Relaxed structures: Sc2InAlN4

Biaxial strain was applied to Sc2InAlN4 in the (0001) plane. Positive strain is tensile. The atoms and the rest of the lattice relaxed, so that the only stress is the imposed one.

Sc2InAlN4 (R-3m), relaxed in r2SCAN (VASP):
{"group": "R-3m", "cell": {"a": 3.155, "c": 30.557}, "sites": [["Al", "3a", 0, 0, 0], ["In", "3b", 0, 0, 0.5], ["N", "6c", 0, 0, 0.1212], ["N", "6c", 0, 0, 0.37], ["Sc", "6c", 0, 0, 0.2538]]}

Sc2InAlN4 (R-3m), relaxed in rMS-RPBEl (VASP):
{"group": "R-3m", "cell": {"a": 3.175, "c": 30.737}, "sites": [["Al", "3a", 0, 0, 0], ["In", "3b", 0, 0, 0.5], ["N", "6c", 0, 0, 0.1211], ["N", "6c", 0, 0, 0.3701], ["Sc", "6c", 0, 0, 0.2538]]}

Sc2InAlN4 (R-3m), -1.5% biaxial strain in the (0001) plane, relaxed in r2SCAN (VASP):
{"group": "R-3m", "cell": {"a": 3.108, "c": 30.761}, "sites": [["Al", "3a", 0, 0, 0], ["In", "3b", 0, 0, 0.5], ["N", "6c", 0, 0, 0.1212], ["N", "6c", 0, 0, 0.3699], ["Sc", "6c", 0, 0, 0.2539]]}

Sc2InAlN4 (R-3m), -1.5% biaxial strain in the (0001) plane, relaxed in PBEsol (VASP):
{"group": "R-3m", "cell": {"a": 3.097, "c": 30.587}, "sites": [["Al", "3a", 0, 0, 0], ["In", "3b", 0, 0, 0.5], ["N", "6c", 0, 0, 0.1209], ["N", "6c", 0, 0, 0.3701], ["Sc", "6c", 0, 0, 0.2538]]}

Sc2InAlN4 (R-3m), -1.5% biaxial strain in the (0001) plane, relaxed in rMS-RPBEl (VASP):
{"group": "R-3m", "cell": {"a": 3.128, "c": 30.941}, "sites": [["Al", "3a", 0, 0, 0], ["In", "3b", 0, 0, 0.5], ["N", "6c", 0, 0, 0.1211], ["N", "6c", 0, 0, 0.3699], ["Sc", "6c", 0, 0, 0.2539]]}

Sc2InAlN4 (R-3m), -0.75% biaxial strain in the (0001) plane, relaxed in r2SCAN (VASP):
{"group": "R-3m", "cell": {"a": 3.131, "c": 30.659}, "sites": [["Al", "3a", 0, 0, 0], ["In", "3b", 0, 0, 0.5], ["N", "6c", 0, 0, 0.1212], ["N", "6c", 0, 0, 0.37], ["Sc", "6c", 0, 0, 0.2538]]}

Sc2InAlN4 (R-3m), -0.75% biaxial strain in the (0001) plane, relaxed in PBEsol (VASP):
{"group": "R-3m", "cell": {"a": 3.121, "c": 30.475}, "sites": [["Al", "3a", 0, 0, 0], ["In", "3b", 0, 0, 0.5], ["N", "6c", 0, 0, 0.1209], ["N", "6c", 0, 0, 0.3702], ["Sc", "6c", 0, 0, 0.2538]]}

Sc2InAlN4 (R-3m), -0.75% biaxial strain in the (0001) plane, relaxed in rMS-RPBEl (VASP):
{"group": "R-3m", "cell": {"a": 3.151, "c": 30.838}, "sites": [["Al", "3a", 0, 0, 0], ["In", "3b", 0, 0, 0.5], ["N", "6c", 0, 0, 0.1211], ["N", "6c", 0, 0, 0.37], ["Sc", "6c", 0, 0, 0.2538]]}

Sc2InAlN4 (R-3m), +0.75% biaxial strain in the (0001) plane, relaxed in r2SCAN (VASP):
{"group": "R-3m", "cell": {"a": 3.179, "c": 30.456}, "sites": [["Al", "3a", 0, 0, 0], ["In", "3b", 0, 0, 0.5], ["N", "6c", 0, 0, 0.1212], ["N", "6c", 0, 0, 0.3701], ["Sc", "6c", 0, 0, 0.2537]]}

Sc2InAlN4 (R-3m), +0.75% biaxial strain in the (0001) plane, relaxed in PBEsol (VASP):
{"group": "R-3m", "cell": {"a": 3.168, "c": 30.254}, "sites": [["Al", "3a", 0, 0, 0], ["In", "3b", 0, 0, 0.5], ["N", "6c", 0, 0, 0.121], ["N", "6c", 0, 0, 0.3704], ["Sc", "6c", 0, 0, 0.2537]]}

Sc2InAlN4 (R-3m), +0.75% biaxial strain in the (0001) plane, relaxed in rMS-RPBEl (VASP):
{"group": "R-3m", "cell": {"a": 3.199, "c": 30.635}, "sites": [["Al", "3a", 0, 0, 0], ["In", "3b", 0, 0, 0.5], ["N", "6c", 0, 0, 0.1211], ["N", "6c", 0, 0, 0.3702], ["Sc", "6c", 0, 0, 0.2538]]}

Sc2InAlN4 (R-3m), +1.5% biaxial strain in the (0001) plane, relaxed in r2SCAN (VASP):
{"group": "R-3m", "cell": {"a": 3.202, "c": 30.355}, "sites": [["Al", "3a", 0, 0, 0], ["In", "3b", 0, 0, 0.5], ["N", "6c", 0, 0, 0.1212], ["N", "6c", 0, 0, 0.3702], ["Sc", "6c", 0, 0, 0.2537]]}

Sc2InAlN4 (R-3m), +1.5% biaxial strain in the (0001) plane, relaxed in PBEsol (VASP):
{"group": "R-3m", "cell": {"a": 3.192, "c": 30.143}, "sites": [["Al", "3a", 0, 0, 0], ["In", "3b", 0, 0, 0.5], ["N", "6c", 0, 0, 0.121], ["N", "6c", 0, 0, 0.3705], ["Sc", "6c", 0, 0, 0.2536]]}

Sc2InAlN4 (R-3m), +1.5% biaxial strain in the (0001) plane, relaxed in rMS-RPBEl (VASP):
{"group": "R-3m", "cell": {"a": 3.223, "c": 30.533}, "sites": [["Al", "3a", 0, 0, 0], ["In", "3b", 0, 0, 0.5], ["N", "6c", 0, 0, 0.1211], ["N", "6c", 0, 0, 0.3702], ["Sc", "6c", 0, 0, 0.2537]]}

Sc2InAlN4 (R-3m), +1.5% biaxial strain in the (0001) plane, other dimensions held, relaxed in r2SCAN (VASP):
{"group": "R-3m", "cell": {"a": 3.202, "c": 30.558}, "sites": [["Al", "3a", 0, 0, 0], ["In", "3b", 0, 0, 0.5], ["N", "6c", 0, 0, 0.1213], ["N", "6c", 0, 0, 0.3702], ["Sc", "6c", 0, 0, 0.2537]]}

Sc2InAlN4 (R-3m), +1.5% biaxial strain in the (0001) plane, other dimensions held, relaxed in PBEsol (VASP):
{"group": "R-3m", "cell": {"a": 3.192, "c": 30.364}, "sites": [["Al", "3a", 0, 0, 0], ["In", "3b", 0, 0, 0.5], ["N", "6c", 0, 0, 0.121], ["N", "6c", 0, 0, 0.3705], ["Sc", "6c", 0, 0, 0.2536]]}

Sc2InAlN4 (R-3m), +1.5% biaxial strain in the (0001) plane, other dimensions held, relaxed in rMS-RPBEl (VASP):
{"group": "R-3m", "cell": {"a": 3.223, "c": 30.737}, "sites": [["Al", "3a", 0, 0, 0], ["In", "3b", 0, 0, 0.5], ["N", "6c", 0, 0, 0.1211], ["N", "6c", 0, 0, 0.3702], ["Sc", "6c", 0, 0, 0.2537]]}
